Relaxed structures: Ir3NiSi2

In Ir3NiSi2, one Si atom in 8 was replaced by Ge or As. All runs used one cell of 24 atoms, in which the atoms and the lattice relaxed.

Ir3NiSi2 (P-4m2), relaxed in PBEsol:
{"group": "P-4m2", "cell": {"a": 3.9, "c": 5.545}, "sites": [["Ir", "1b", 0.5, 0.5, 0], ["Ir", "1c", 0.5, 0.5, 0.5], ["Ir", "1d", 0, 0, 0.5], ["Ni", "1a", 0, 0, 0], ["Si", "2g", 0, 0.5, 0.2465]]}

Ir3NiSi2 (P-4m2), relaxed in HSE06:
{"group": "P-4m2", "cell": {"a": 3.908, "c": 5.516}, "sites": [["Ir", "1b", 0.5, 0.5, 0], ["Ir", "1c", 0.5, 0.5, 0.5], ["Ir", "1d", 0, 0, 0.5], ["Ni", "1a", 0, 0, 0], ["Si", "2g", 0, 0.5, 0.2506]]}

Ge substituting for Si in Ir3NiSi2 (P-4m2), 1 in 8, relaxed in r2SCAN:
{"group": "Imm2", "cell": {"a": 7.826, "b": 7.88, "c": 11.131}, "sites": [["Ge", "2a", 0, 0, 0.6302], ["Ir", "4c", 0.2478, 0.5, 0.997], ["Ir", "4c", 0.2493, 0, 0.9995], ["Ir", "4d", 0, 0.2496, 0.0006], ["Ir", "4d", 0, 0.2498, 0.2495], ["Ir", "4d", 0, 0.2521, 0.4989], ["Ir", "4d", 0, 0.258, 0.7517], ["Ni", "4c", 0.2454, 0.5, 0.2522], ["Ni", "4c", 0.2491, 0, 0.2499], ["Si", "2a", 0, 0, 0.1259], ["Si", "2b", 0, 0.5, 0.1251], ["Si", "2b", 0, 0.5, 0.6237], ["Si", "8e", 0.2498, 0.2504, 0.3742]]}

Ge substituting for Si in Ir3NiSi2 (P-4m2), 1 in 8, relaxed in PBEsol:
{"group": "Imm2", "cell": {"a": 7.799, "b": 7.849, "c": 11.124}, "sites": [["Ge", "2a", 0, 0, 0.3691], ["Ir", "4c", 0.2477, 0.5, 0.0029], ["Ir", "4c", 0.2492, 0, 0.0005], ["Ir", "4d", 0, 0.2495, 0.9994], ["Ir", "4d", 0, 0.2499, 0.7505], ["Ir", "4d", 0, 0.252, 0.5011], ["Ir", "4d", 0, 0.258, 0.2483], ["Ni", "4c", 0.2457, 0.5, 0.7478], ["Ni", "4c", 0.2492, 0, 0.7501], ["Si", "2a", 0, 0, 0.8731], ["Si", "2b", 0, 0.5, 0.3755], ["Si", "2b", 0, 0.5, 0.874], ["Si", "8e", 0.2497, 0.2504, 0.6267]]}

Ge substituting for Si in Ir3NiSi2 (P-4m2), 1 in 8, relaxed in HSE06:
{"group": "Imm2", "cell": {"a": 7.806, "b": 7.87, "c": 11.069}, "sites": [["Ge", "2a", 0, 0, 0.8708], ["Ir", "4c", 0.2477, 0.5, 0.5034], ["Ir", "4c", 0.2493, 0, 0.5004], ["Ir", "4d", 0, 0.2495, 0.4993], ["Ir", "4d", 0, 0.2497, 0.2504], ["Ir", "4d", 0, 0.2522, 0.001], ["Ir", "4d", 0, 0.2582, 0.7482], ["Ni", "4c", 0.2457, 0.5, 0.248], ["Ni", "4c", 0.249, 0, 0.2502], ["Si", "2a", 0, 0, 0.3753], ["Si", "2b", 0, 0.5, 0.3762], ["Si", "2b", 0, 0.5, 0.8773], ["Si", "8e", 0.2498, 0.2507, 0.1246]]}

As substituting for Si in Ir3NiSi2 (P-4m2), 1 in 8, relaxed in r2SCAN:
{"group": "Imm2", "cell": {"a": 7.826, "b": 7.884, "c": 11.123}, "sites": [["As", "2b", 0, 0.5, 0.6289], ["Ir", "4c", 0.2489, 0, 0.9981], ["Ir", "4c", 0.2496, 0.5, 0.999], ["Ir", "4d", 0, 0.2441, 0.751], ["Ir", "4d", 0, 0.2483, 0.4994], ["Ir", "4d", 0, 0.2497, 0.0003], ["Ir", "4d", 0, 0.25, 0.2496], ["Ni", "4c", 0.2465, 0, 0.2518], ["Ni", "4c", 0.2498, 0.5, 0.2502], ["Si", "2a", 0, 0, 0.125], ["Si", "2a", 0, 0, 0.624], ["Si", "2b", 0, 0.5, 0.1252], ["Si", "8e", 0.2498, 0.25, 0.3745]]}

As substituting for Si in Ir3NiSi2 (P-4m2), 1 in 8, relaxed in PBEsol:
{"group": "Imm2", "cell": {"a": 7.795, "b": 7.854, "c": 11.117}, "sites": [["As", "2b", 0, 0.5, 0.6296], ["Ir", "4c", 0.2488, 0, 0.998], ["Ir", "4c", 0.2495, 0.5, 0.999], ["Ir", "4d", 0, 0.2442, 0.751], ["Ir", "4d", 0, 0.2484, 0.4994], ["Ir", "4d", 0, 0.2497, 0.0004], ["Ir", "4d", 0, 0.25, 0.2496], ["Ni", "4c", 0.247, 0, 0.2517], ["Ni", "4c", 0.2498, 0.5, 0.2502], ["Si", "2a", 0, 0, 0.126], ["Si", "2a", 0, 0, 0.6248], ["Si", "2b", 0, 0.5, 0.1262], ["Si", "8e", 0.2498, 0.25, 0.3737]]}

As substituting for Si in Ir3NiSi2 (P-4m2), 1 in 8, relaxed in HSE06:
{"group": "Imm2", "cell": {"a": 7.81, "b": 7.861, "c": 11.066}, "sites": [["As", "2b", 0, 0.5, 0.8725], ["Ir", "4c", 0.2491, 0, 0.5016], ["Ir", "4c", 0.2498, 0.5, 0.5009], ["Ir", "4d", 0, 0.2449, 0.7491], ["Ir", "4d", 0, 0.2484, 0.0005], ["Ir", "4d", 0, 0.2496, 0.4998], ["Ir", "4d", 0, 0.25, 0.2503], ["Ni", "4c", 0.2469, 0, 0.2484], ["Ni", "4c", 0.2498, 0.5, 0.2499], ["Si", "2a", 0, 0, 0.3758], ["Si", "2a", 0, 0, 0.8768], ["Si", "2b", 0, 0.5, 0.3759], ["Si", "8e", 0.2499, 0.25, 0.1245]]}
